Relaxed structures: Pt6Pd5Ga

Films of Pt6Pd5Ga with (001) faces were cut to different thicknesses. Each has the bulk's composition, and bare surfaces. Indices refer to the conventional cell of the ordered crystal (Immm). On the tetragonal axes of the simpler crystal in which Ga and Pd aren't told apart, (001) is of the type {110}. The in-plane lattice was held at the bulk's, and all atoms relaxed.

Pt6Pd5Ga (Immm), relaxed in PBEsol (VASP):
{"group": "Immm", "cell": {"a": 3.875, "b": 7.805, "c": 11.651}, "sites": [["Ga", "2d", 0, 0.5, 0], ["Pd", "2a", 0, 0, 0], ["Pd", "4i", 0, 0, 0.3359], ["Pd", "4j", 0, 0.5, 0.3346], ["Pt", "4h", 0, 0.246, 0.5], ["Pt", "8l", 0, 0.252, 0.166]]}

The (001) surface of Pt6Pd5Ga (Immm), 5.8 Å film, relaxed in r2SCAN (VASP):
12
Lattice="3.8967 0 0 0 7.8754 0 0 0 16.8681" pbc="T T F"
Pd 0 3.938 6.41
Pd 0 0 6.545
Pt 1.948 1.907 6.607
Pt 1.948 5.969 6.607
Ga 1.948 0 8.434
Pt 0 2.013 8.434
Pd 1.948 3.938 8.434
Pt 0 5.863 8.434
Pd 0 0 10.323
Pt 1.948 1.907 10.261
Pt 1.948 5.969 10.261
Pd 0 3.938 10.458

The (001) surface of Pt6Pd5Ga (Immm), 5.8 Å film, relaxed in PBEsol (VASP):
12
Lattice="3.8747 0 0 0 7.8059 0 0 0 16.8681" pbc="T T F"
Pd 0 3.903 6.432
Pd 0 0 6.58
Pt 1.937 1.897 6.613
Pt 1.937 5.909 6.613
Ga 1.937 0 8.434
Pt 0 2.013 8.434
Pd 1.937 3.903 8.434
Pt 0 5.793 8.434
Pd 0 0 10.288
Pt 1.937 1.897 10.255
Pt 1.937 5.909 10.255
Pd 0 3.903 10.436

The (001) surface of Pt6Pd5Ga (Immm), 11.7 Å film, relaxed in r2SCAN (VASP):
24
Lattice="3.8967 0 0 0 7.8754 0 0 0 22.6934" pbc="T T F"
Pd 0 3.938 6.434
Pd 0 0 6.456
Pt 1.948 1.92 6.577
Pt 1.948 5.956 6.577
Ga 1.948 0 8.386
Pt 0 1.951 8.416
Pd 1.948 3.938 8.408
Pt 0 5.925 8.416
Pd 0 0 10.305
Pt 1.948 1.962 10.351
Pd 0 3.938 10.383
Pt 1.948 5.914 10.351
Pd 1.948 0 12.311
Pt 0 1.976 12.343
Pt 0 5.899 12.343
Pd 1.948 3.938 12.388
Pd 0 0 14.285
Pt 1.948 1.987 14.277
Ga 0 3.938 14.307
Pt 1.948 5.888 14.277
Pt 0 2.018 16.117
Pt 0 5.858 16.117
Pd 1.948 3.938 16.238
Pd 1.948 0 16.26

The (001) surface of Pt6Pd5Ga (Immm), 11.7 Å film, relaxed in PBEsol (VASP):
24
Lattice="3.8747 0 0 0 7.8059 0 0 0 22.6934" pbc="T T F"
Pd 0 0 6.522
Pd 0 3.903 6.482
Pt 1.937 1.912 6.605
Pt 1.937 5.894 6.605
Ga 1.937 0 8.411
Pt 0 1.952 8.44
Pd 1.937 3.903 8.435
Pt 0 5.854 8.44
Pd 0 0 10.307
Pt 1.937 1.949 10.366
Pd 0 3.903 10.395
Pt 1.937 5.857 10.366
Pd 1.937 0 12.298
Pt 0 1.954 12.327
Pt 0 5.852 12.327
Pd 1.937 3.903 12.386
Pd 0 0 14.259
Pt 1.937 1.951 14.254
Ga 0 3.903 14.282
Pt 1.937 5.855 14.254
Pt 0 1.991 16.088
Pt 0 5.815 16.088
Pd 1.937 0 16.212
Pd 1.937 3.903 16.171

The (001) surface of Pt6Pd5Ga (Immm), 17.5 Å film, relaxed in r2SCAN (VASP):
36
Lattice="3.8967 0 0 0 7.8754 0 0 0 28.5188" pbc="T T F"
Pd 0 0 6.427
Pd 0 3.938 6.412
Pt 1.948 1.917 6.548
Pt 1.948 5.959 6.548
Ga 1.948 0 8.361
Pt 0 1.943 8.397
Pd 1.948 3.938 8.38
Pt 0 5.933 8.397
Pd 0 0 10.301
Pt 1.948 1.951 10.323
Pt 1.948 5.924 10.323
Pd 0 3.938 10.353
Pd 1.948 0 12.317
Pt 0 1.977 12.305
Pt 0 5.898 12.305
Pd 1.948 3.938 12.353
Pd 0 0 14.259
Pt 1.948 2.005 14.259
Ga 0 3.938 14.259
Pt 1.948 5.87 14.259
Pd 1.948 0 16.201
Pt 0 1.977 16.214
Pd 1.948 3.938 16.166
Pt 0 5.898 16.214
Pd 0 0 18.217
Pt 1.948 1.951 18.196
Pd 0 3.938 18.166
Pt 1.948 5.924 18.196
Pt 0 1.943 20.122
Pd 1.948 3.938 20.138
Pt 0 5.933 20.122
Ga 1.948 0 20.158
Pt 1.948 1.917 21.971
Pt 1.948 5.959 21.971
Pd 0 0 22.092
Pd 0 3.938 22.107

The (001) surface of Pt6Pd5Ga (Immm), 17.5 Å film, relaxed in PBEsol (VASP):
36
Lattice="3.8747 0 0 0 7.8059 0 0 0 28.5188" pbc="T T F"
Pd 0 0 6.517
Pd 0 3.903 6.487
Pt 1.937 1.91 6.602
Pt 1.937 5.896 6.602
Ga 1.937 0 8.41
Pt 0 1.945 8.442
Pd 1.937 3.903 8.43
Pt 0 5.861 8.442
Pd 0 0 10.325
Pt 1.937 1.938 10.359
Pd 0 3.903 10.387
Pt 1.937 5.868 10.359
Pd 1.937 0 12.326
Pt 0 1.955 12.317
Pt 0 5.851 12.317
Pd 1.937 3.903 12.365
Pd 0 0 14.259
Pt 1.937 1.975 14.259
Ga 0 3.903 14.259
Pt 1.937 5.831 14.259
Pd 1.937 0 16.192
Pt 0 1.955 16.202
Pd 1.937 3.903 16.154
Pt 0 5.851 16.202
Pd 0 3.903 18.131
Pd 0 0 18.194
Pt 1.937 1.938 18.16
Pt 1.937 5.868 18.16
Ga 1.937 0 20.109
Pt 0 1.945 20.077
Pd 1.937 3.903 20.088
Pt 0 5.861 20.077
Pt 1.937 1.91 21.916
Pt 1.937 5.896 21.916
Pd 0 0 22.002
Pd 0 3.903 22.032
